YMn16Ga12 (I-43m)

The starting structure is that of Mg16YAl12 (I-43m), with Mg replaced by Mn, and Al replaced by Ga.

Method
VASP relaxed the atoms and the lattice in PBE, with PBE PAW potentials (Mn_pv, Ga_d, Y_sv), a 520 eV cutoff, Gaussian smearing of 0.1 eV and 4×4×4 k-points along the computed cell's own vectors. The spins are collinear and spin–orbit coupling is left out, so no moment has an orbital part. An atom's moment is the part within a sphere round it, so the atoms' moments needn't add up to the cell's. In a test, such moments on V to Ni lay typically 0.2 to 0.4 μB from measured ordered moments.

Computing times, on virtual CPUs of a shared Intel Xeon server
Method | k-points | Work | Runs | Total CPU time
PBE (VASP) | 4×4×4 | 1 cell of 29 atoms, relaxed | 3 | 2.9 h
A total includes any relaxation, mostly from another method's geometry, and further runs for band edges, spin states, other properties or references, whose cells and meshes can differ.

The PBE formation energy is against the pure elements, each relaxed by the same method, and has no fitted corrections. In a test on known compounds, such values lay typically 0.05 eV per atom from measured enthalpies, and over 0.18 in one case of ten.

Results
Net spin moment of the 29-atom cell: PBE gives 49.06 μB
Formation energy: PBE gives 0.035 eV/atom
Volume: PBE gives 14.70 Å³ per atom

In PBE the state given has parallel spins, and no gap or one of under 0.1 eV. Its spins started with sizes of 4 μB on Mn. The crystal was relaxed from a start with parallel spins. No other order was tried, so the true one is left open. The relaxation kept the symmetry of the atoms and their starting spins. Any distortions of under 0.02 Å were then averaged out.

As the formation energy is positive, the crystal is unstable against its elements in this method.

Structure
The crystal is cubic, I-43m (No. 217), with a = 9.482 Å. These and the sites are of the conventional cell, and the computed one has 29 atoms.

Element | Site | Position | Spin moment in PBE (μB)
Mn | 24g | 0.0476, 0.3598, 0.3598 | 3.09
Mn | 8c | 0.3244, 0.3244, 0.3244 | 3.10
Ga | 24g | 0.0956, 0.0956, 0.2969 | −0.10
Y | 2a | 0, 0, 0 | 0.00